Relaxed structures: AuAg4

The outermost plane of Ag on both faces of a (10-11) film of AuAg4 was replaced by Li, Cu or In. The film has 20 atoms in its cell. They relaxed, at the in-plane lattice that an earlier step gave it.

A (10-11) film of AuAg4, about 10 Å thick ({733} on the underlying cubic axes), relaxed in PBEsol:
20
Lattice="2.8578 0 0 -1.4289 11.8343 0 0 0 22.383" pbc="T T F"
Ag 1.429 9.422 6.654
Ag 0 4.649 7.068
Au 0 11.672 7.528
Ag 1.429 6.919 7.931
Ag 0 2.133 8.337
Ag 0 9.14 9.042
Ag 1.429 4.403 9.44
Au 1.429 11.494 9.98
Ag 0 6.701 10.463
Ag 1.429 1.987 10.878
Ag 1.429 8.985 11.505
Ag 0 4.27 11.92
Au 0 11.312 12.403
Ag 1.429 6.568 12.943
Ag 0 1.832 13.341
Ag 0 8.838 14.046
Ag 1.429 4.053 14.452
Au 1.429 11.134 14.855
Ag 0 6.323 15.315
Ag 1.429 1.55 15.729

A (10-11) film of AuAg4, about 10 Å thick ({733} on the underlying cubic axes), relaxed in r2SCAN:
20
Lattice="2.8578 0 0 -1.4289 11.8343 0 0 0 22.383" pbc="T T F"
Ag 1.429 9.346 6.515
Ag 0 4.57 6.962
Au 0 11.614 7.423
Ag 1.429 6.861 7.835
Ag 0 2.08 8.277
Ag 0 9.101 8.964
Ag 1.429 4.372 9.391
Au 1.429 11.473 9.949
Ag 0 6.688 10.444
Ag 1.429 1.981 10.894
Ag 1.429 8.991 11.489
Ag 0 4.283 11.939
Au 0 11.333 12.434
Ag 1.429 6.599 12.992
Ag 0 1.87 13.419
Ag 0 8.891 14.106
Ag 1.429 4.111 14.548
Au 1.429 11.192 14.96
Ag 0 6.402 15.421
Ag 1.429 1.626 15.868

A (10-11) film of AuAg4, about 10 Å thick ({733} on the underlying cubic axes), with Li for the outermost Ag, relaxed in PBEsol:
20
Lattice="2.8578 0 0 -1.4289 11.8343 0 0 0 22.0748" pbc="T T F"
Li 1.429 9.569 6.575
Ag 0 4.693 6.927
Au 0 11.638 7.384
Ag 1.429 6.959 7.797
Ag 0 2.152 8.161
Ag 0 9.15 8.848
Ag 1.429 4.404 9.294
Au 1.429 11.482 9.825
Ag 0 6.712 10.317
Ag 1.429 1.974 10.711
Ag 1.429 8.998 11.364
Ag 0 4.26 11.758
Au 0 11.324 12.25
Ag 1.429 6.568 12.781
Ag 0 1.822 13.227
Ag 0 8.82 13.913
Ag 1.429 4.013 14.278
Au 1.429 11.168 14.69
Ag 0 6.278 15.148
Li 1.429 1.403 15.5

A (10-11) film of AuAg4, about 10 Å thick ({733} on the underlying cubic axes), with Li for the outermost Ag, relaxed in r2SCAN:
20
Lattice="2.8578 0 0 -1.4289 11.8343 0 0 0 22.0748" pbc="T T F"
Li 1.429 9.528 6.464
Ag 0 4.637 6.815
Au 0 11.579 7.284
Ag 1.429 6.925 7.7
Ag 0 2.113 8.09
Ag 0 9.114 8.79
Ag 1.429 4.386 9.237
Au 1.429 11.471 9.795
Ag 0 6.7 10.305
Ag 1.429 1.975 10.71
Ag 1.429 8.997 11.365
Ag 0 4.272 11.769
Au 0 11.335 12.279
Ag 1.429 6.586 12.838
Ag 0 1.858 13.284
Ag 0 8.859 13.985
Ag 1.429 4.047 14.375
Au 1.429 11.227 14.791
Ag 0 6.335 15.26
Li 1.429 1.443 15.611

A (10-11) film of AuAg4, about 10 Å thick ({733} on the underlying cubic axes), with Cu for the outermost Ag, relaxed in PBEsol:
20
Lattice="2.8578 0 0 -1.4289 11.8343 0 0 0 22.0748" pbc="T T F"
Cu 1.429 9.543 6.842
Ag 0 4.723 6.904
Au 0 11.645 7.367
Ag 1.429 7.011 7.757
Ag 0 2.15 8.118
Ag 0 9.147 8.968
Ag 1.429 4.429 9.258
Au 1.429 11.513 9.832
Ag 0 6.698 10.323
Ag 1.429 2.007 10.657
Ag 1.429 8.964 11.418
Ag 0 4.274 11.751
Au 0 11.293 12.243
Ag 1.429 6.543 12.816
Ag 0 1.825 13.107
Ag 0 8.821 13.957
Ag 1.429 3.961 14.317
Au 1.429 11.161 14.708
Cu 1.429 1.428 15.233
Ag 0 6.249 15.17

A (10-11) film of AuAg4, about 10 Å thick ({733} on the underlying cubic axes), with Cu for the outermost Ag, relaxed in r2SCAN:
20
Lattice="2.8578 0 0 -1.4289 11.8343 0 0 0 22.0748" pbc="T T F"
Cu 1.429 9.467 6.722
Ag 0 4.632 6.798
Au 0 11.574 7.26
Ag 1.429 6.952 7.64
Ag 0 2.087 8.06
Ag 0 9.101 8.888
Ag 1.429 4.397 9.206
Au 1.429 11.491 9.802
Ag 0 6.683 10.306
Ag 1.429 2.001 10.677
Ag 1.429 8.971 11.397
Ag 0 4.289 11.769
Au 0 11.315 12.273
Ag 1.429 6.575 12.869
Ag 0 1.871 13.187
Ag 0 8.884 14.014
Ag 1.429 4.02 14.434
Au 1.429 11.232 14.815
Ag 0 6.339 15.277
Cu 1.429 1.505 15.353

A (10-11) film of AuAg4, about 10 Å thick ({733} on the underlying cubic axes), with In for the outermost Ag, relaxed in PBEsol:
20
Lattice="2.8578 0 0 -1.4289 11.8343 0 0 0 22.0748" pbc="T T F"
In 1.429 9.479 6.26
Ag 0 4.71 6.908
Au 0 11.698 7.374
Ag 1.429 6.965 7.785
Ag 0 2.175 8.158
Ag 0 9.15 8.915
Ag 1.429 4.437 9.276
Au 1.429 11.488 9.825
Ag 0 6.715 10.326
Ag 1.429 1.989 10.675
Ag 1.429 8.982 11.4
Ag 0 4.257 11.749
Au 0 11.318 12.25
Ag 1.429 6.535 12.799
Ag 0 1.822 13.159
Ag 0 8.796 13.917
Ag 1.429 4.007 14.29
Au 1.429 11.108 14.701
Ag 0 6.262 15.166
In 1.429 1.492 15.814

A (10-11) film of AuAg4, about 10 Å thick ({733} on the underlying cubic axes), with In for the outermost Ag, relaxed in r2SCAN:
20
Lattice="2.8578 0 0 -1.4289 11.8343 0 0 0 22.0748" pbc="T T F"
In 1.429 9.431 6.07
Ag 0 4.638 6.787
Au 0 11.627 7.277
Ag 1.429 6.918 7.684
Ag 0 2.122 8.095
Ag 0 9.111 8.835
Ag 1.429 4.413 9.217
Au 1.429 11.468 9.795
Ag 0 6.701 10.314
Ag 1.429 1.986 10.687
Ag 1.429 8.985 11.388
Ag 0 4.27 11.761
Au 0 11.338 12.279
Ag 1.429 6.559 12.858
Ag 0 1.861 13.24
Ag 0 8.849 13.979
Ag 1.429 4.053 14.391
Au 1.429 11.179 14.798
Ag 0 6.334 15.288
In 1.429 1.54 16.005
